Relaxed structures: Mn2B

Biaxial strain was applied to Mn2B in the (100) plane. Positive strain is tensile. The atoms and the rest of the lattice relaxed, so that the only stress is the imposed one.

Mn2B (Fddd), -1.5% biaxial strain in the (100) plane, relaxed in r2SCAN (VASP):
{"group": "Fddd", "origin": 2, "cell": {"a": 4.141, "b": 6.971, "c": 13.953}, "sites": [["B", "16g", 0.125, 0.125, 0.0012], ["Mn", "16f", 0.125, 0.2981, 0.125], ["Mn", "16g", 0.125, 0.125, 0.5441]]}

Mn2B (Fddd), -1.5% biaxial strain in the (100) plane, relaxed in PBEsol (VASP):
{"group": "Fddd", "origin": 2, "cell": {"a": 4.131, "b": 6.962, "c": 13.918}, "sites": [["B", "16g", 0.125, 0.125, 0.5012], ["Mn", "16f", 0.125, 0.2981, 0.625], ["Mn", "16g", 0.125, 0.125, 0.044]]}

Mn2B (Fddd), +1.5% biaxial strain in the (100) plane, relaxed in r2SCAN (VASP):
{"group": "Fddd", "origin": 2, "cell": {"a": 4.064, "b": 7.184, "c": 14.378}, "sites": [["B", "16g", 0.125, 0.125, 0.5009], ["Mn", "16f", 0.125, 0.296, 0.625], ["Mn", "16g", 0.125, 0.125, 0.0446]]}

Mn2B (Fddd), +1.5% biaxial strain in the (100) plane, relaxed in PBEsol (VASP):
{"group": "Fddd", "origin": 2, "cell": {"a": 4.052, "b": 7.174, "c": 14.342}, "sites": [["B", "16g", 0.125, 0.125, 0.5009], ["Mn", "16f", 0.125, 0.2958, 0.625], ["Mn", "16g", 0.125, 0.125, 0.0446]]}

Mn2B (Fddd), +3% biaxial strain in the (100) plane, relaxed in r2SCAN (VASP):
{"group": "Fddd", "origin": 2, "cell": {"a": 4.029, "b": 7.29, "c": 14.591}, "sites": [["B", "16g", 0.125, 0.125, 0.5005], ["Mn", "16f", 0.125, 0.2945, 0.625], ["Mn", "16g", 0.125, 0.125, 0.0447]]}

Mn2B (Fddd), +3% biaxial strain in the (100) plane, relaxed in PBEsol (VASP):
{"group": "Fddd", "origin": 2, "cell": {"a": 4.016, "b": 7.28, "c": 14.554}, "sites": [["B", "16g", 0.125, 0.125, 0.5005], ["Mn", "16f", 0.125, 0.2941, 0.625], ["Mn", "16g", 0.125, 0.125, 0.0448]]}

Mn2B (Fddd), +3% biaxial strain in the (100) plane, other dimensions held, relaxed in r2SCAN (VASP):
{"group": "Fddd", "origin": 2, "cell": {"a": 4.101, "b": 7.29, "c": 14.591}, "sites": [["B", "16g", 0.125, 0.125, 0.5007], ["Mn", "16f", 0.125, 0.2956, 0.625], ["Mn", "16g", 0.125, 0.125, 0.0444]]}

Mn2B (Fddd), +3% biaxial strain in the (100) plane, other dimensions held, relaxed in PBEsol (VASP):
{"group": "Fddd", "origin": 2, "cell": {"a": 4.09, "b": 7.28, "c": 14.554}, "sites": [["B", "16g", 0.125, 0.125, 0.0008], ["Mn", "16f", 0.125, 0.2954, 0.125], ["Mn", "16g", 0.125, 0.125, 0.5445]]}
